Relaxed structures: Nb8Fe

Films of Nb8Fe were cut with (001) or (010) faces. Each has the bulk's composition, and bare surfaces. Indices refer to the conventional cell of the ordered crystal (Fmmm). On the cubic axes of the simpler crystal in which Fe and Nb aren't told apart, (001) is of the type {110} and (010) is of the type {100}. The in-plane lattice was held at the bulk's, and all atoms relaxed.

The (001) surface of Nb8Fe (Fmmm), 13.6 Å film, relaxed in r2SCAN:
18
Lattice="4.5755 0 0 -2.2878 4.8953 0 0 0 24.289" pbc="T T F"
Nb 0 0 6.466
Nb 2.288 1.581 6.577
Nb 0 3.314 6.577
Fe 2.288 0 8.675
Nb 0 1.551 8.698
Nb 2.288 3.344 8.698
Nb 0 0 10.962
Nb 2.288 1.601 10.954
Nb 0 3.294 10.954
Nb 2.288 0 13.327
Nb 0 1.601 13.335
Nb 2.288 3.294 13.335
Fe 0 0 15.614
Nb 2.288 1.551 15.591
Nb 0 3.344 15.591
Nb 0 1.581 17.712
Nb 2.288 3.314 17.712
Nb 2.288 0 17.823

The (001) surface of Nb8Fe (Fmmm), 13.6 Å film, relaxed in r2SCAN+rVV10:
18
Lattice="4.5621 0 0 -2.281 4.8821 0 0 0 24.289" pbc="T T F"
Nb 0 0 6.474
Nb 2.281 1.578 6.58
Nb 0 3.304 6.58
Fe 2.281 0 8.683
Nb 0 1.55 8.706
Nb 2.281 3.332 8.706
Nb 0 0 10.963
Nb 2.281 1.596 10.956
Nb 0 3.286 10.956
Nb 2.281 0 13.326
Nb 0 1.596 13.333
Nb 2.281 3.286 13.333
Fe 0 0 15.606
Nb 2.281 1.55 15.583
Nb 0 3.332 15.583
Nb 0 1.578 17.709
Nb 2.281 3.304 17.709
Nb 2.281 0 17.815

The (010) surface of Nb8Fe (Fmmm), 9.7 Å film, relaxed in r2SCAN:
18
Lattice="7.2391 -0.008 0 -1.4412 4.3426 0 0 0 21.0092" pbc="T T F"
Nb 0 0 6.393
Nb 4.904 1.627 6.562
Nb 0.894 2.707 6.562
Nb 2.122 0.704 8.015
Nb 3.676 3.63 8.015
Fe -0.721 2.171 8.219
Nb 0 0 9.596
Nb 4.364 1.448 9.653
Nb 1.434 2.886 9.653
Nb 2.154 0.715 11.356
Nb -0.721 2.171 11.413
Nb 3.644 3.62 11.356
Fe 0 0 12.79
Nb 4.396 1.459 12.994
Nb 1.402 2.876 12.994
Nb 1.615 0.536 14.447
Nb 4.183 3.799 14.447
Nb -0.721 2.171 14.616

The (010) surface of Nb8Fe (Fmmm), 9.7 Å film, relaxed in PBEsol:
18
Lattice="7.1896 0.0001 0 -1.4265 4.2984 0 0 0 21.0092" pbc="T T F"
Nb 0 0 6.435
Nb 4.856 1.612 6.597
Nb 0.907 2.687 6.597
Nb 2.111 0.701 8.043
Nb 3.652 3.598 8.043
Fe -0.713 2.149 8.238
Nb 0 0 9.613
Nb 4.335 1.439 9.661
Nb 1.428 2.86 9.661
Nb 2.141 0.711 11.348
Nb 3.622 3.588 11.348
Nb -0.713 2.149 11.397
Fe 0 0 12.772
Nb 4.365 1.449 12.966
Nb 1.398 2.85 12.966
Nb 1.62 0.538 14.412
Nb 4.143 3.761 14.412
Nb -0.713 2.149 14.574

The (010) surface of Nb8Fe (Fmmm), 9.7 Å film, relaxed in r2SCAN+rVV10:
18
Lattice="7.22 -0.0073 0 -1.437 4.3299 0 0 0 21.0092" pbc="T T F"
Nb 0 0 6.4
Nb 4.88 1.619 6.567
Nb 0.903 2.703 6.567
Nb 2.12 0.703 8.02
Nb 3.664 3.619 8.02
Fe -0.718 2.165 8.221
Nb 0 0 9.598
Nb 4.354 1.445 9.654
Nb 1.429 2.878 9.654
Nb 2.148 0.713 11.355
Nb -0.718 2.165 11.411
Nb 3.635 3.61 11.355
Fe 0 0 12.788
Nb 4.382 1.454 12.989
Nb 1.401 2.868 12.989
Nb 1.622 0.538 14.442
Nb 4.161 3.784 14.442
Nb -0.718 2.165 14.609
